Relaxed structures: In3AlN2Sb2

Hydrostatic pressure was applied to In3AlN2Sb2. The atoms and the lattice relaxed at each pressure.

In3AlN2Sb2 (Cmm2), unstable to distortion according to a learned potential, relaxed in rev-vdW-DF2 (CP2K):
{"group": "Cmm2", "cell": {"a": 6.843, "b": 8.655, "c": 6.202}, "sites": [["Al", "2a", 0, 0, 0.9026], ["In", "2b", 0, 0.5, 0.958], ["In", "4c", 0.25, 0.25, 0.6104], ["N", "4d", 0.2351, 0, 0.7492], ["Sb", "4e", 0, 0.2305, 0.2101]]}

In3AlN2Sb2 (Cmm2), at 1 GPa, relaxed in r2SCAN (VASP):
{"group": "Cmm2", "cell": {"a": 6.736, "b": 8.547, "c": 6.084}, "sites": [["Al", "2a", 0, 0, 0.9027], ["In", "2b", 0, 0.5, 0.9571], ["In", "4c", 0.25, 0.25, 0.6117], ["N", "4d", 0.2361, 0, 0.7471], ["Sb", "4e", 0, 0.2319, 0.2113]]}

In3AlN2Sb2 (Cmm2), at 1 GPa, relaxed in PBE (VASP):
{"group": "Cmm2", "cell": {"a": 6.783, "b": 8.632, "c": 6.144}, "sites": [["Al", "2a", 0, 0, 0.902], ["In", "2b", 0, 0.5, 0.9587], ["In", "4c", 0.25, 0.25, 0.612], ["N", "4d", 0.2364, 0, 0.7475], ["Sb", "4e", 0, 0.2309, 0.2102]]}

In3AlN2Sb2 (Cmm2), at 1 GPa, relaxed in rev-vdW-DF2 (CP2K):
{"group": "Cmm2", "cell": {"a": 6.805, "b": 8.625, "c": 6.161}, "sites": [["Al", "2a", 0, 0, 0.9025], ["In", "2b", 0, 0.5, 0.959], ["In", "4c", 0.25, 0.25, 0.6109], ["N", "4d", 0.2355, 0, 0.748], ["Sb", "4e", 0, 0.2301, 0.2104]]}

In3AlN2Sb2 (Cmm2), at 2 GPa, relaxed in r2SCAN (VASP):
{"group": "Cmm2", "cell": {"a": 6.701, "b": 8.521, "c": 6.05}, "sites": [["Al", "2a", 0, 0, 0.9025], ["In", "2b", 0, 0.5, 0.9581], ["In", "4c", 0.25, 0.25, 0.6123], ["N", "4d", 0.2365, 0, 0.746], ["Sb", "4e", 0, 0.2315, 0.2114]]}

In3AlN2Sb2 (Cmm2), at 2 GPa, relaxed in PBE (VASP):
{"group": "Cmm2", "cell": {"a": 6.746, "b": 8.604, "c": 6.106}, "sites": [["Al", "2a", 0, 0, 0.9017], ["In", "2b", 0, 0.5, 0.9599], ["In", "4c", 0.25, 0.25, 0.6126], ["N", "4d", 0.2369, 0, 0.7462], ["Sb", "4e", 0, 0.2305, 0.2104]]}

In3AlN2Sb2 (Cmm2), at 2 GPa, relaxed in rev-vdW-DF2 (CP2K):
{"group": "Cmm2", "cell": {"a": 6.767, "b": 8.599, "c": 6.122}, "sites": [["Al", "2a", 0, 0, 0.9021], ["In", "2b", 0, 0.5, 0.9604], ["In", "4c", 0.25, 0.25, 0.6116], ["N", "4d", 0.2361, 0, 0.7467], ["Sb", "4e", 0, 0.2296, 0.2106]]}

In3AlN2Sb2 (Cmm2), at 3 GPa, relaxed in r2SCAN (VASP):
{"group": "Cmm2", "cell": {"a": 6.669, "b": 8.499, "c": 6.019}, "sites": [["Al", "2a", 0, 0, 0.9023], ["In", "2b", 0, 0.5, 0.9592], ["In", "4c", 0.25, 0.25, 0.6129], ["N", "4d", 0.237, 0, 0.7449], ["Sb", "4e", 0, 0.2311, 0.2115]]}

In3AlN2Sb2 (Cmm2), at 3 GPa, relaxed in PBE (VASP):
{"group": "Cmm2", "cell": {"a": 6.71, "b": 8.581, "c": 6.068}, "sites": [["Al", "2a", 0, 0, 0.9013], ["In", "2b", 0, 0.5, 0.9612], ["In", "4c", 0.25, 0.25, 0.6134], ["N", "4d", 0.2375, 0, 0.7449], ["Sb", "4e", 0, 0.23, 0.2105]]}

In3AlN2Sb2 (Cmm2), at 3 GPa, relaxed in rev-vdW-DF2 (CP2K):
{"group": "Cmm2", "cell": {"a": 6.731, "b": 8.576, "c": 6.084}, "sites": [["Al", "2a", 0, 0, 0.9018], ["In", "2b", 0, 0.5, 0.9617], ["In", "4c", 0.25, 0.25, 0.6122], ["N", "4d", 0.2366, 0, 0.7454], ["Sb", "4e", 0, 0.2292, 0.2107]]}
